Tetragonal Rh3ZnGa2 from first principles

Rh3ZnGa2 was modelled from Ir3ZnGa2 (P4/mmm) by replacing Ir by Rh.

Method
The geometry is from r2SCAN (our DFT code, 500 eV cutoff) under symmetry constraints. Values from the hybrid HSE06 (our DFT code), PBEsol (our DFT code) and the machine-learned potential PET-OMat-S follow a separate relaxation.

Computing times, on virtual CPUs of a shared AMD EPYC server
Method | k-points | One run
r2SCAN (our DFT code) | 14×14×5 | 59 s on 1 CPU
PBEsol (our DFT code) | 14×14×5 | 41 s on 1 CPU
v2-sregTM (VASP) | 14×14×5 | not given
SCAN (VASP) | 14×14×5 | not given
HSE06 (our DFT code) | 11×11×4 | 33 s on 6 CPUs
PET-OMat-S | n/a | under 1 s on 1 CPU
One run is the wall time to compute the 6-atom cell from scratch, at fixed geometry with those k-points, plus any analysis of its bands, orbitals and charges, which differs between methods.

HSE06 tends to make a metal's bands too wide and its moments too large, so a GGA is often nearer to measurement. The density of states is a broadened average over interpolated bands, and can be 20% or more from the value at the Fermi level itself.

Structure
data_Rh3ZnGa2
_symmetry_space_group_name_H-M 'P4/mmm'
_symmetry_Int_Tables_number 123
_cell_length_a 2.994
_cell_length_b 2.994
_cell_length_c 8.976
_cell_angle_alpha 90
_cell_angle_beta 90
_cell_angle_gamma 90
loop_
_atom_site_label
_atom_site_fract_x
_atom_site_fract_y
_atom_site_fract_z
Zn1 0.5 0.5 0.5
Ga1 0.5 0.5 0.1707
Rh1 0 0 0
Rh2 0 0 0.3289

Properties
Property | Method and value
Formation energy (eV/atom) | r2SCAN gives −0.702, HSE06 gives −0.886, PBEsol gives −0.664, PET-OMat-S gives −0.630
Volume per atom (Å³) | r2SCAN gives 13.41, HSE06 gives 13.41, PBEsol gives 13.27, PET-OMat-S gives 13.89
Bulk modulus (GPa) | HSE06 gives 205, PBEsol gives 211, PET-OMat-S gives 174
Density of states at E_F (states/eV per atom) | r2SCAN gives 0.21, HSE06 gives 0.17, PBEsol gives 0.22
Shear modulus (GPa) | HSE06 gives 97, PBEsol gives 93, PET-OMat-S gives 80
Debye temperature from elasticity (K) | HSE06 gives 423, PBEsol gives 415, PET-OMat-S gives 387

It has no band gap in r2SCAN, and the states at the Fermi level are mainly Rh d. It has none in HSE06 either.

Stability
At 0 K, r2SCAN finds no imaginary vibration at the zone centre.